BeCdZn2Te4 (R3m)

This crystal was derived from MgCdZn2Te4 (R3m; itself made from ZnTe by substitution) by replacing Mg by Be.

The geometry is from r2SCAN (our DFT code, 500 eV cutoff) under symmetry constraints. Single-point runs followed with the hybrid HSE06 (VASP). Values from PBEsol (our DFT code) and the machine-learned potential MACE-MPA-0 follow a separate relaxation.

Computing times, on virtual CPUs of a shared AMD EPYC server
Method | k-points | One run
r2SCAN (our DFT code) | 6×6×6 | 66 s on 1 CPU
PBEsol (our DFT code) | 6×6×6 | 45 s on 1 CPU
HSE06 (VASP) | 4×4×4 | not given
MACE-MPA-0 | n/a | under 1 s on 1 CPU
One run is the wall time to compute the 8-atom cell from scratch, at fixed geometry with those k-points, plus any analysis of its bands, orbitals and charges, which differs between methods.

Spin-orbit coupling is left out of the properties listed below, though the crystal holds Te.

Trigonal, R3m (No. 160, hexagonal axes), with a = 4.312 Å, c = 42.736 Å
Be 3a (0, 0, 0.8746)
Zn 3a (0, 0, 0.1300), 3a (0, 0, 0.6200)
Cd 3a (0, 0, 0.3735)
Te 3a (0, 0, 0.0685), 3a (0, 0, 0.8175), 3a (0, 0, 0.5582), 3a (0, 0, 0.3078)

Be has 4 Te at 2.44 to 2.59 Å; Zn has 4 Te at 2.63 to 2.65 Å; Cd has 4 Te at 2.77 to 2.81 Å.

At 0 K, r2SCAN finds no imaginary vibration at the zone centre.

Band gap (eV): r2SCAN gives 1.60, HSE06 gives 2.03, PBEsol gives 1.09
Formation energy (eV/atom): r2SCAN gives −0.493, PBEsol gives −0.338, MACE-MPA-0 gives −0.415
Volume per atom (Å³): r2SCAN gives 28.68, PBEsol gives 27.91, MACE-MPA-0 gives 29.57
Mean static permittivity: r2SCAN gives 10.2
Bulk modulus (GPa): PBEsol gives 49, MACE-MPA-0 gives 47
Harmonic-mean electron mass (m_e): r2SCAN gives 0.133, PBEsol gives 0.103
Harmonic-mean hole mass (m_e): r2SCAN gives 0.31, PBEsol gives 0.26
Mean electronic permittivity: r2SCAN gives 7.55

In r2SCAN the gap is direct; the valence edge is mainly Te p; the conduction edge is mainly Zn s and Te s.